Trigonal FeZrO3 from first principles

The starting structure is that of MnTiO3 (R-3), with Mn replaced by Fe, and Ti replaced by Zr.

VASP relaxed the atoms and the lattice in PBE+U, with PBE PAW potentials (O, Fe_pv, Zr_sv), a 520 eV cutoff, Gaussian smearing of 0.05 eV, U = 5.3 eV on Fe d and 5×5×5 k-points along the computed cell's own vectors. r2SCAN was run once at that geometry, with no U, from the same starting spins. The spins are collinear and spin–orbit coupling is left out, so no moment has an orbital part. An atom's moment is the part within a sphere round it, so the atoms' moments needn't add up to the cell's. In a test, such moments on V to Ni lay typically 0.2 to 0.4 μB from measured ordered moments. In a test, a search of spin orders like the one below ended with antiparallel spins for three in four known antiferromagnets, and with parallel ones for seven in eight ferromagnets.

Computing times, on virtual CPUs of a shared server
Method | k-points | Work | Runs | Total CPU time
PBE+U (VASP) | 5×5×5 | 1 cell of 20 atoms, relaxed | 7 | 1.8 h
r2SCAN (VASP) | 5×5×5 | 1 cell of 20 atoms, fixed geometry | 1 | 98 min
A total includes any relaxation, mostly from another method's geometry, and further runs for band edges, spin states, other properties or references, whose cells and meshes can differ.

The PBE+U formation energy is against the pure elements, each relaxed by the same method but with no U on Fe. It includes the fitted corrections of Wang et al. (2021) that the Materials Project uses: −0.687 eV for each O and −2.256 eV for each Fe. In a test on known compounds, such values lay typically 0.05 eV per atom from measured enthalpies, and over 0.18 in one case of ten. It doesn't show whether the crystal is stable against other compounds.

The crystal is trigonal (R-3). Its 20-atom cell in JSON:
{"lattice_angstrom": [[-2.73, -4.7285, 0.0], [-2.73, 4.7285, 0.0], [0.0, -3.1523, -9.4896]], "species": ["O", "O", "O", "O", "O", "O", "O", "O", "O", "O", "O", "O", "Fe", "Fe", "Fe", "Fe", "Zr", "Zr", "Zr", "Zr"], "fractional": [[0.3152, 0.364, 0.1279], [0.9209, 0.6848, 0.1279], [0.636, 0.0791, 0.1279], [0.1848, 0.136, 0.3721], [0.864, 0.4209, 0.3721], [0.5791, 0.8152, 0.3721], [0.8152, 0.864, 0.6279], [0.4209, 0.1848, 0.6279], [0.136, 0.5791, 0.6279], [0.6848, 0.636, 0.8721], [0.364, 0.9209, 0.8721], [0.0791, 0.3152, 0.8721], [0.1779, 0.8221, 0.4662], [0.3221, 0.6779, 0.0338], [0.6779, 0.3221, 0.9662], [0.8221, 0.1779, 0.5338], [0.0727, 0.9273, 0.7819], [0.4273, 0.5727, 0.7181], [0.5727, 0.4273, 0.2819], [0.9273, 0.0727, 0.2181]]}

Spin moments in μB, in the same order of atoms:
PBE+U: −0.03 −0.03 −0.03 0.03 0.03 0.03 0.03 0.03 0.03 −0.03 −0.03 −0.03 3.75 −3.75 −3.75 3.75 −0.02 0.02 0.02 −0.02
r2SCAN: −0.06 −0.06 −0.06 0.06 0.06 0.06 0.06 0.06 0.06 −0.06 −0.06 −0.06 3.67 −3.67 −3.67 3.67 −0.02 0.02 0.02 −0.02

Net spin moment of the 20-atom cell: PBE+U gives 0.00 μB, r2SCAN gives 0.00 μB
Formation energy: PBE+U gives −2.888 eV/atom
Volume: PBE+U gives 12.25 Å³ per atom

In PBE+U the state given has antiparallel spins that cancel, and a gap at the computed k-points. Its spins started with sizes of 5 μB on Fe. The cell was doubled to hold this order. The crystal was first relaxed from a start with parallel spins, and two other patterns of signs were then tried at that geometry. The lower lay 1 meV per atom of Fe below the first state, so it was relaxed in its turn and is the one given. The first had parallel spins, with a net moment of 16.00 μB for this cell. So small a difference leaves the true order open. The relaxation kept the symmetry of the atoms and their starting spins. Any distortions of under 0.02 Å were then averaged out.